Relaxed structures: AlFe3

One point defect at a time was put into AlFe3: Fe vacancy; Al vacancy; Fe-on-Al antisite. The perfect cell has 32 atoms. Its lattice was held, and the atoms relaxed.

A neutral Fe vacancy in AlFe3 (Pm-3m), 32-atom cell, spin-polarized, relaxed in PBEsol:
{"group": "P4/mmm", "cell": {"a": 7.198, "c": 7.198}, "sites": [["Al", "4j", 0.2436, 0.2436, 0], ["Al", "4k", 0.2504, 0.2504, 0.5], ["Fe", "1b", 0, 0, 0.5], ["Fe", "1c", 0.5, 0.5, 0], ["Fe", "1d", 0.5, 0.5, 0.5], ["Fe", "2e", 0, 0.5, 0.5], ["Fe", "2f", 0, 0.5, 0], ["Fe", "8s", 0, 0.2481, 0.2511], ["Fe", "8t", 0.2501, 0.5, 0.2469]]}

A neutral Al vacancy in AlFe3 (Pm-3m), 32-atom cell, spin-polarized, relaxed in PBEsol:
{"group": "Pm-3m", "cell": {"a": 7.198}, "sites": [["Al", "1b", 0.5, 0.5, 0.5], ["Al", "3c", 0, 0.5, 0.5], ["Al", "3d", 0, 0, 0.5], ["Fe", "12i", 0, 0.2453, 0.2453], ["Fe", "12j", 0.2487, 0.2487, 0.5]]}

A neutral Fe-on-Al antisite in AlFe3 (Pm-3m), 32-atom cell, spin-polarized, relaxed in PBEsol:
{"group": "Pm-3m", "cell": {"a": 7.198}, "sites": [["Al", "1b", 0.5, 0.5, 0.5], ["Al", "3c", 0, 0.5, 0.5], ["Al", "3d", 0, 0, 0.5], ["Fe", "1a", 0, 0, 0], ["Fe", "12i", 0, 0.2497, 0.2497], ["Fe", "12j", 0.2498, 0.2498, 0.5]]}
